Relaxed structures: LiMoN2

The amount of Ru in strained LiMoN2 was varied, by putting it in place of one Mo atom in cells of 36 and 16 atoms. In each cell the atoms and the lattice normal to the strained plane relaxed.

LiMoN2 (Cm), under +2% of biaxial strain in the (10-10) plane (on the ordered crystal's own axes), relaxed in PBE (Quantum ESPRESSO):
{"group": "Cm", "cell": {"a": 4.989, "b": 2.96, "c": 5.707, "beta": 107.55}, "sites": [["Li", "2a", 0.0842, 0.5, 0.762], ["Mo", "2a", 0.4166, 0, 0.2423], ["N", "2a", 0.0037, 0, 0.0148], ["N", "2a", 0.1568, 0, 0.4648]]}

Ru substituting for Mo in LiMoN2 (Cm), under +2% of biaxial strain in the (10-10) plane (on the ordered crystal's own axes), 11.1% Ru, relaxed in PBE (Quantum ESPRESSO):
36
Lattice="-5.4385 4.4402 -0.8032 5.4385 4.4402 0.8032 5.4703 0 -6.6327" pbc="T T T"
Li 4.158 1.475 -5.821
Li 4.158 4.445 -5.821
Mo 1.345 4.457 -5.792
Li 4.125 7.4 -5.806
N 0.113 2.96 -4.957
Ru 6.789 2.96 -4.981
N 0.116 5.916 -4.963
Mo 6.783 5.904 -4.988
N 2.565 2.96 -4.947
N 2.568 5.905 -4.947
N 5.555 4.444 -4.159
Li -1.294 4.41 -4.124
N 8.006 4.455 -4.144
Mo 1.36 2.96 -3.298
Li 4.156 2.96 -3.343
Mo 1.336 5.945 -3.308
Li 4.144 5.95 -3.321
N 0.1 1.486 -2.488
N 2.55 1.486 -2.484
N 0.1 4.434 -2.488
N 2.55 4.435 -2.484
Mo 6.774 4.416 -2.505
N 0.086 7.4 -2.489
N 2.549 7.4 -2.476
Li -1.323 2.96 -1.682
Li -1.296 5.906 -1.666
Li 4.143 4.454 -0.863
Mo 1.32 1.48 -0.802
N -5.365 4.441 -0.806
N -2.904 4.438 -0.8
Mo 1.32 4.44 -0.802
Mo 1.297 7.4 -0.821
N 0.092 2.96 -0.014
N 2.542 2.96 -0.021
N 0.073 5.919 -0.003
N 2.534 5.923 0.004

Ru substituting for Mo in LiMoN2 (Cm), under +2% of biaxial strain in the (10-10) plane (on the ordered crystal's own axes), 25% Ru, relaxed in PBE (Quantum ESPRESSO):
16
Lattice="-0.0202 2.9601 4.9177 0.0202 2.9601 -4.9177 -5.4285 0 -3.2567" pbc="T T T"
Mo -4.093 2.973 -6.526
Ru -4.102 1.48 -4.079
Mo -4.103 4.44 -4.083
N -5.338 2.972 -3.256
N -2.877 2.979 -3.244
Mo -4.113 2.947 -1.608
Li -1.298 2.959 -1.644
N -5.361 1.48 -0.8
N -2.888 1.48 -0.792
N -5.347 4.44 -0.826
N -2.89 4.44 -0.825
Li -1.306 1.48 0.802
Li -1.402 4.44 0.821
N -5.359 2.948 1.662
N -2.897 2.941 1.673
Li -1.318 2.961 3.274
